Relaxed structures: Ba2LaTaO6

In Ba2LaTaO6, one Ta atom in 4 was replaced by Sc or Pb. All runs used one cell of 40 atoms, in which the atoms and the lattice relaxed.

Sc substituting for Ta in Ba2LaTaO6 (C2/m), 1 in 4, spin-polarized, relaxed in r2SCAN:
{"group": "C2/m", "cell": {"a": 12.335, "b": 12.19, "c": 10.587, "beta": 125.08}, "sites": [["Ba", "4i", 0.1193, 0, 0.2464], ["Ba", "4i", 0.121, 0.5, 0.248], ["Ba", "8j", 0.1204, 0.25, 0.749], ["La", "4f", 0.25, 0.25, 0.5], ["La", "4i", 0.2493, 0.5, 0.9972], ["O", "4i", 0.1492, 0.5, 0.7247], ["O", "4i", 0.1527, 0, 0.7342], ["O", "8j", 0.0917, 0.3663, 0.9587], ["O", "8j", 0.0919, 0.3847, 0.4594], ["O", "8j", 0.0932, 0.1205, 0.4495], ["O", "8j", 0.0934, 0.1355, 0.9624], ["O", "8j", 0.1489, 0.2528, 0.2251], ["Sc", "2c", 0, 0, 0.5], ["Ta", "2d", 0, 0.5, 0.5], ["Ta", "4g", 0, 0.2511, 0]]}

Sc substituting for Ta in Ba2LaTaO6 (C2/m), 1 in 4, spin-polarized, relaxed in PBEsol:
{"group": "C2/m", "cell": {"a": 12.277, "b": 12.093, "c": 10.455, "beta": 124.9}, "sites": [["Ba", "4i", 0.1165, 0, 0.2479], ["Ba", "4i", 0.1224, 0.5, 0.2488], ["Ba", "8j", 0.1182, 0.2469, 0.7461], ["La", "4f", 0.25, 0.25, 0.5], ["La", "4i", 0.2481, 0.5, 0.9958], ["O", "4i", 0.1541, 0.5, 0.7245], ["O", "4i", 0.1556, 0, 0.7382], ["O", "8j", 0.0886, 0.3842, 0.4536], ["O", "8j", 0.0893, 0.3665, 0.9543], ["O", "8j", 0.0912, 0.1343, 0.9575], ["O", "8j", 0.0956, 0.1206, 0.4547], ["O", "8j", 0.1517, 0.2508, 0.2254], ["Sc", "2c", 0, 0, 0.5], ["Ta", "2d", 0, 0.5, 0.5], ["Ta", "4g", 0, 0.2505, 0]]}

Sc substituting for Ta in Ba2LaTaO6 (C2/m), 1 in 4, spin-polarized, relaxed in r2SCAN+rVV10:
{"group": "C2/m", "cell": {"a": 12.31, "b": 12.139, "c": 10.55, "beta": 125.14}, "sites": [["Ba", "4i", 0.1196, 0.5, 0.2463], ["Ba", "4i", 0.1214, 0, 0.2481], ["Ba", "8j", 0.1208, 0.2499, 0.7491], ["La", "4f", 0.25, 0.25, 0.5], ["La", "4i", 0.2494, 0, 0.9976], ["O", "4i", 0.1496, 0, 0.7251], ["O", "4i", 0.1532, 0.5, 0.7342], ["O", "8j", 0.0916, 0.1336, 0.9584], ["O", "8j", 0.0918, 0.1155, 0.4592], ["O", "8j", 0.093, 0.3795, 0.4492], ["O", "8j", 0.0932, 0.3647, 0.9621], ["O", "8j", 0.1494, 0.2471, 0.2254], ["Sc", "2d", 0, 0.5, 0.5], ["Ta", "2c", 0, 0, 0.5], ["Ta", "4g", 0, 0.2489, 0]]}

Pb substituting for Ta in Ba2LaTaO6 (C2/m), 1 in 4, spin-polarized, relaxed in r2SCAN:
{"group": "P-1", "cell": {"a": 8.694, "b": 8.713, "c": 10.606, "alpha": 114.22, "beta": 113.6, "gamma": 90.45}, "sites": [["Ba", "2i", 0.1127, 0.6154, 0.7431], ["Ba", "2i", 0.1218, 0.1159, 0.7495], ["Ba", "2i", 0.3823, 0.3875, 0.2516], ["Ba", "2i", 0.3877, 0.8778, 0.2516], ["La", "1c", 0, 0.5, 0], ["La", "1d", 0.5, 0, 0], ["La", "2i", 0.2512, 0.2503, 0.502], ["O", "2i", 0.0409, 0.7509, 0.5365], ["O", "2i", 0.0455, 0.2624, 0.0407], ["O", "2i", 0.0978, 0.6676, 0.275], ["O", "2i", 0.1523, 0.0789, 0.2409], ["O", "2i", 0.2209, 0.957, 0.9575], ["O", "2i", 0.2459, 0.5065, 0.4678], ["O", "2i", 0.2572, 0.9962, 0.5386], ["O", "2i", 0.2928, 0.5392, 0.0379], ["O", "2i", 0.3565, 0.4243, 0.7739], ["O", "2i", 0.4037, 0.834, 0.7254], ["O", "2i", 0.4562, 0.7455, 0.4579], ["O", "2i", 0.4564, 0.2561, 0.9648], ["Pb", "1a", 0, 0, 0], ["Ta", "1e", 0.5, 0.5, 0], ["Ta", "2i", 0.2507, 0.7506, 0.5002]]}

Pb substituting for Ta in Ba2LaTaO6 (C2/m), 1 in 4, spin-polarized, relaxed in PBEsol:
{"group": "P-1", "cell": {"a": 8.636, "b": 8.653, "c": 10.528, "alpha": 65.84, "beta": 66.05, "gamma": 89.65}, "sites": [["Ba", "2i", 0.1089, 0.1294, 0.7566], ["Ba", "2i", 0.1199, 0.6371, 0.7503], ["Ba", "2i", 0.3835, 0.8611, 0.2483], ["Ba", "2i", 0.3903, 0.3714, 0.249], ["La", "1f", 0.5, 0, 0.5], ["La", "1g", 0, 0.5, 0.5], ["La", "2i", 0.2513, 0.252, 0.9976], ["O", "2i", 0.0417, 0.7922, 0.9609], ["O", "2i", 0.0501, 0.7791, 0.4547], ["O", "2i", 0.0937, 0.6063, 0.2254], ["O", "2i", 0.153, 0.1681, 0.2571], ["O", "2i", 0.2211, 0.0017, 0.5452], ["O", "2i", 0.2497, 0.9605, 0.0351], ["O", "2i", 0.2541, 0.5437, 0.9578], ["O", "2i", 0.2934, 0.4979, 0.4595], ["O", "2i", 0.3556, 0.3442, 0.7263], ["O", "2i", 0.4082, 0.8926, 0.7741], ["O", "2i", 0.4518, 0.707, 0.5398], ["O", "2i", 0.4554, 0.7058, 0.0451], ["Pb", "1b", 0, 0, 0.5], ["Ta", "1h", 0.5, 0.5, 0.5], ["Ta", "2i", 0.2509, 0.7496, 0.9998]]}

Pb substituting for Ta in Ba2LaTaO6 (C2/m), 1 in 4, spin-polarized, relaxed in r2SCAN+rVV10:
{"group": "P-1", "cell": {"a": 8.668, "b": 8.682, "c": 10.558, "alpha": 114.18, "beta": 113.55, "gamma": 90.59}, "sites": [["Ba", "2i", 0.1131, 0.616, 0.7431], ["Ba", "2i", 0.122, 0.1164, 0.7496], ["Ba", "2i", 0.3817, 0.3867, 0.2516], ["Ba", "2i", 0.3871, 0.8774, 0.2516], ["La", "1c", 0, 0.5, 0], ["La", "1d", 0.5, 0, 0], ["La", "2i", 0.2513, 0.2505, 0.5023], ["O", "2i", 0.0407, 0.7515, 0.5368], ["O", "2i", 0.045, 0.2628, 0.0416], ["O", "2i", 0.098, 0.6689, 0.2747], ["O", "2i", 0.1531, 0.0785, 0.2409], ["O", "2i", 0.2205, 0.9579, 0.957], ["O", "2i", 0.2442, 0.5056, 0.4665], ["O", "2i", 0.2587, 0.997, 0.5398], ["O", "2i", 0.2928, 0.5382, 0.0384], ["O", "2i", 0.3559, 0.4253, 0.7737], ["O", "2i", 0.4036, 0.8325, 0.7257], ["O", "2i", 0.4565, 0.2551, 0.9635], ["O", "2i", 0.4567, 0.7453, 0.4581], ["Pb", "1a", 0, 0, 0], ["Ta", "1e", 0.5, 0.5, 0], ["Ta", "2i", 0.2507, 0.7506, 0.5002]]}
